Orthorhombic GeTeSe4 from first principles

This crystal was modelled from SnTeO4 (Cmmm; itself made from SnO2 by substitution) by replacing Sn by Ge, then replacing O by Se.

How was it computed?
PBEsol: plane-wave DFT (VASP), gave the structure
MACE-MPA-0: machine-learned potential, relaxed for itself

Computing times, on virtual CPUs of a shared server
Method | k-points | Work | Runs | Total CPU time
PBEsol (VASP) | 5×5×8 or 6×6×9 | 3 cells of 6 atoms, relaxed | 26 | 34 min
MACE-MPA-0 | n/a | 3 cells of 6 atoms, relaxed, some with phonons | 60 | under 20 s
This crystal was computed as one of a series. A total includes any relaxation, mostly from another method's geometry, and further runs for band edges, spin states, other properties or references, whose cells and meshes can differ.

A machine-learned potential finds that this structure, once disturbed, distorts and gains at least 161 meV per atom. The density of states is a broadened average over interpolated bands, and can be 20% or more from the value at the Fermi level itself.

What does the calculation predict?
Property | PBEsol | MACE-MPA-0
Formation energy (eV/atom) | 0.138 | 0.086
Volume per atom (Å³) | 26.34 | 27.91
Density of states at E_F (states/eV per atom) | 0.62 | n/a

It has no band gap in PBEsol, and the states at the Fermi level are mainly Se p.

What is known of its stability?
At 0 K, MACE-MPA-0 finds it unstable, with imaginary vibration at the zone centre (down to 75i cm⁻¹). In PBEsol it is unstable against its elements.

Where are the atoms?
The crystal is orthorhombic (Cmmm). Its primitive cell in extended XYZ format, in Å:
6
Lattice="4.5554 -4.4471 0 4.5554 4.4471 0 0 0 3.9005" pbc="T T T"
Se 1.937 0 1.95
Se 7.174 0 1.95
Se 4.555 -1.652 0
Se 4.555 1.652 0
Ge 4.555 0 1.95
Te 0 0 0